Computed properties of Pb2CGe (Cm)

Pb2CGe was built from Si2CGe (Cm; itself made from SiGe by substitution) by replacing Si by Pb.

Structure relaxed by PBE in a DFT program. Relaxed separately: the machine-learned potential PET-OMat-S and r2SCAN.

Computing times, on virtual CPUs of a shared Intel Xeon (Granite Rapids) server
Method | k-points | One run
PBE | 10×10×3 | 6.1 min on 2 CPUs
r2SCAN | 10×10×3 | 2.4 min on 4 CPUs
PET-OMat-S | n/a | under 1 s on 1 CPU
One run is the wall time to compute the 12-atom cell from scratch, at fixed geometry with those k-points, plus any analysis of its bands, orbitals and charges, which differs between methods.

An atom moved by 2.4 Å as the cell relaxed, so its bonds may not be those that it was built with. The cell's proportions changed by 26% as it relaxed. A machine-learned potential finds that this structure, once disturbed, distorts and gains at least 16 meV per atom. The density of states is a broadened average over interpolated bands, and can be 20% or more from the value at the Fermi level itself. The formation energy's elemental references include diamond-cubic C.

data_Pb2CGe
_symmetry_space_group_name_H-M 'Cm'
_symmetry_Int_Tables_number 8
_cell_length_a 12.649
_cell_length_b 3.816
_cell_length_c 12.335
_cell_angle_alpha 90
_cell_angle_beta 99.2
_cell_angle_gamma 90
loop_
_atom_site_label
_atom_site_fract_x
_atom_site_fract_y
_atom_site_fract_z
C1 0.1225 0 0.4638
C2 0.8258 0 0.3242
C3 0.4113 0 0.5868
Pb1 0.145 0 0.9963
Pb2 0.2399 0 0.6381
Pb3 0.9424 0 0.489
Pb4 0.6516 0 0.3656
Pb5 0.3301 0 0.2147
Pb6 0.5335 0 0.7518
Ge1 0.8698 0 0.8277
Ge2 0.5416 0 0.1293
Ge3 0.3864 0 0.9627

Property | PBE | PET-OMat-S | r2SCAN
Formation energy (eV/atom) | 0.875 | 0.880 | 0.866
Volume per atom (Å³) | 24.49 | 24.49 | 23.86
Bulk modulus (GPa) | n/a | 40 | n/a
Density of states within 0.4 eV of E_F (states/eV per atom) | 0.36 | n/a | 0.32

It has no band gap in PBE, and the states at the Fermi level are mainly Pb p, Ge p and C p.

At 0 K, PET-OMat-S finds it unstable, with imaginary vibration in a supercell of 48 atoms (down to 40i cm⁻¹). In PBE it is unstable against its elements.